Relaxed structures: Ca2CrO4

In Ca2CrO4, the spins of the Cr atoms were started parallel, alternating in sign from one plane of Cr to the next, or absent. The atoms, the lattice and the sizes of the moments relaxed in each state.

Ca2CrO4 (I4/mmm), spins ferromagnetic, unstable to distortion according to a learned potential, relaxed in PBEsol (VASP):
{"group": "I4/mmm", "cell": {"a": 3.666, "c": 11.908}, "sites": [["Ca", "4e", 0, 0, 0.3528], ["Cr", "2a", 0, 0, 0], ["O", "4c", 0, 0.5, 0], ["O", "4e", 0, 0, 0.164]]}

Ca2CrO4 (I4/mmm), spins ferromagnetic, unstable to distortion according to a learned potential, relaxed in MS1 (VASP):
{"group": "I4/mmm", "cell": {"a": 3.698, "c": 12.153}, "sites": [["Ca", "4e", 0, 0, 0.3519], ["Cr", "2a", 0, 0, 0], ["O", "4c", 0, 0.5, 0], ["O", "4e", 0, 0, 0.1631]]}

Ca2CrO4 (I4/mmm), spins alternating (001) planes, relaxed in PBEsol (VASP):
{"group": "I4/mmm", "cell": {"a": 3.662, "c": 11.918}, "sites": [["Ca", "4e", 0, 0, 0.3526], ["Cr", "2a", 0, 0, 0], ["O", "4c", 0, 0.5, 0], ["O", "4e", 0, 0, 0.1641]]}

Ca2CrO4 (I4/mmm), spins alternating (110) planes, relaxed in PBEsol (VASP):
{"group": "I4/mmm", "cell": {"a": 3.664, "c": 11.907}, "sites": [["Ca", "4e", 0, 0, 0.3528], ["Cr", "2a", 0, 0, 0], ["O", "4c", 0, 0.5, 0], ["O", "4e", 0, 0, 0.1642]]}

Ca2CrO4 (started in I4/mmm), spins alternating (101) planes, relaxed in PBEsol (VASP):
{"group": "C2/m", "cell": {"a": 12.512, "b": 3.617, "c": 7.391, "beta": 107.18}, "sites": [["Ca", "4i", 0.1478, 0.5, 0.8238], ["Ca", "4i", 0.1479, 0.5, 0.3239], ["Cr", "2a", 0, 0, 0], ["Cr", "2c", 0, 0, 0.5], ["O", "2b", 0, 0.5, 0], ["O", "2d", 0, 0.5, 0.5], ["O", "4i", 0.0002, 0, 0.7501], ["O", "4i", 0.1643, 0, 0.5819], ["O", "4i", 0.1643, 0, 0.0824]]}

Ca2CrO4 (I4/mmm), no spin, relaxed in PBEsol (VASP):
{"group": "I4/mmm", "cell": {"a": 3.611, "c": 12.117}, "sites": [["Ca", "4e", 0, 0, 0.3503], ["Cr", "2a", 0, 0, 0], ["O", "4c", 0, 0.5, 0], ["O", "4e", 0, 0, 0.1649]]}

Ca2CrO4 (I4/mmm), no spin, relaxed in MS1 (VASP):
{"group": "I4/mmm", "cell": {"a": 3.636, "c": 12.363}, "sites": [["Ca", "4e", 0, 0, 0.3502], ["Cr", "2a", 0, 0, 0], ["O", "4c", 0, 0.5, 0], ["O", "4e", 0, 0, 0.1641]]}
